Mo2PdNiSi2 (F-43m)

Mo2PdNiSi2 was built from Mo2RuNiSi2 (R3m; itself made from NiSi2 by substitution) by rearranging the Ni and Ru atoms into a pattern of space group F-43m, then replacing Ru by Pd.

VASP relaxed the cell in r2SCAN, with PBE PAW potentials (Si, Ni, Mo_sv, Pd), a 450 eV cutoff, Gaussian smearing of 0.1 eV. A copy was also relaxed with PBEsol (VASP) and the machine-learned potential PET-OMat-S.

Computing times, on virtual CPUs of a shared Intel Xeon server
Method | k-points | One run
r2SCAN (VASP) | 5×5×5 | 6.4 min on 16 CPUs
PBEsol (VASP) | 5×5×5 | 2.8 min on 12 CPUs
PET-OMat-S | n/a | under 1 s on 1 CPU
One run is the wall time to compute the 24-atom cell from scratch, at fixed geometry with those k-points, plus any analysis of its bands, orbitals and charges, which differs between methods.

A machine-learned potential finds that this structure, once disturbed, distorts and gains at least 126 meV per atom. r2SCAN tends to overstate a metal's moments. The density of states is a broadened average over interpolated bands, and can be 20% or more from the value at the Fermi level itself. The spins were started parallel, and another order may lie lower.

Property | r2SCAN | PBEsol | PET-OMat-S
Formation energy (eV/atom) | 0.109 | 0.091 | 0.148
Spin moment per atom (μB) | 0.42 | 0.17 | n/a
Volume per atom (Å³) | 15.59 | 15.23 | 15.75
Density of states within 0.4 eV of E_F (states/eV per atom) | 0.66 | 1.01 | n/a

It has no band gap in r2SCAN, and the states at the Fermi level are mainly Mo d.

At 0 K, PET-OMat-S finds it unstable, with imaginary vibration at the zone centre (down to 28i cm⁻¹). In r2SCAN it is unstable against its elements.

Cubic, F-43m (No. 216), with a = 11.439 Å
Si 24g (0.0044, 1/4, 1/4), 4b (0, 0, 1/2), 4a (0, 0, 0)
Ni 16e (0.1354, 0.1354, 0.1354)
Pd 16e (0.1223, 0.1223, 0.6223)
Mo 24f (0, 0, 0.2258), 4c (1/4, 1/4, 1/4), 4d (1/4, 1/4, 3/4)